Crystal record: NaFeBO3 (C2/c)

The starting structure is Materials Project mp-1101655.

VASP relaxed the atoms and the lattice in PBE+U, with PBE PAW potentials (B, O, Na_pv, Fe_pv), a 520 eV cutoff, Gaussian smearing of 0.05 eV, U = 5.3 eV on Fe d and 5×4×3 k-points along the computed cell's own vectors. r2SCAN was run once at that geometry, with no U, from the same starting spins. The spins are collinear and spin–orbit coupling is left out, so no moment has an orbital part. An atom's moment is the part within a sphere round it, so the atoms' moments needn't add up to the cell's. In a test, such moments on V to Ni lay typically 0.2 to 0.4 μB from measured ordered moments. In a test, a search of spin orders like the one below ended with antiparallel spins for three in four known antiferromagnets, and with parallel ones for seven in eight ferromagnets.

Computing times, on virtual CPUs of a shared server
Method | k-points | Work | Runs | Total CPU time
PBE+U (VASP) | 5×4×3 | 1 cell of 24 atoms, relaxed | 11 | 21 h
r2SCAN (VASP) | 5×4×3 | 1 cell of 24 atoms, fixed geometry | 1 | 99 min
A total includes any relaxation, mostly from another method's geometry, and further runs for band edges, spin states, other properties or references, whose cells and meshes can differ.

The PBE+U formation energy is against the pure elements, each relaxed by the same method but with no U on Fe. It includes the fitted corrections of Wang et al. (2021) that the Materials Project uses: −0.687 eV for each O and −2.256 eV for each Fe. In a test on known compounds, such values lay typically 0.05 eV per atom from measured enthalpies, and over 0.18 in one case of ten. It doesn't show whether the crystal is stable against other compounds.

The crystal is monoclinic (C2/c). Its 24-atom cell in fractional coordinates:
a, b, c = 5.171, 5.76, 8.829 Å; α, β, γ = 96.6°, 91.42°, 93.75°
B 0.5015 0.25 0.8328
B 0.9985 0.75 0.6672
B 0.0015 0.25 0.3328
B 0.4985 0.75 0.1672
O 0.2717 0.25 0.9094
O 0.2283 0.75 0.5906
O 0.5085 0.3085 0.6846
O 0.7274 0.1915 0.9034
O 0.7726 0.8085 0.5966
O 0.9915 0.6915 0.8154
O 0.7717 0.25 0.4094
O 0.7283 0.75 0.0906
O 0.0085 0.3085 0.1846
O 0.2274 0.1915 0.4034
O 0.2726 0.8085 0.0966
O 0.4915 0.6915 0.3154
Na 0.9996 0.25 0.6668
Na 0.5004 0.75 0.8332
Na 0.4996 0.25 0.1668
Na 0.0004 0.75 0.3332
Fe 0 0.5 0
Fe 0 0 0
Fe 0.5 0.5 0.5
Fe 0.5 0 0.5

Spin moments in μB, in the same order of atoms:
PBE+U: 0.00 0.00 0.00 0.00 0.00 0.00 −0.01 −0.01 0.01 0.01 0.00 0.00 0.01 0.01 −0.01 −0.01 0.00 0.00 0.00 0.00 3.74 −3.74 −3.74 3.74
r2SCAN: −0.01 0.01 0.01 −0.01 0.00 0.00 −0.02 −0.02 0.02 0.02 0.00 0.00 0.02 0.02 −0.02 −0.02 0.00 0.00 0.00 0.00 3.64 −3.64 −3.64 3.64

Net spin moment of the 24-atom cell: PBE+U gives 0.00 μB, r2SCAN gives 0.00 μB
Formation energy: PBE+U gives −2.215 eV/atom
Volume: PBE+U gives 10.86 Å³ per atom

In PBE+U the state given has antiparallel spins that cancel, and a gap at the computed k-points. Its spins started with sizes of 5 μB on Fe. The cell was doubled to hold this order. The crystal was first relaxed from a start with parallel spins, and two other patterns of signs were then tried at that geometry. The lower lay 3 meV per atom of Fe below the first state, so it was relaxed in its turn and is the one given. The first had parallel spins, with a net moment of 16.00 μB for this cell. So small a difference leaves the true order open. The relaxation kept the symmetry of the atoms and their starting spins. Any distortions of under 0.02 Å were then averaged out.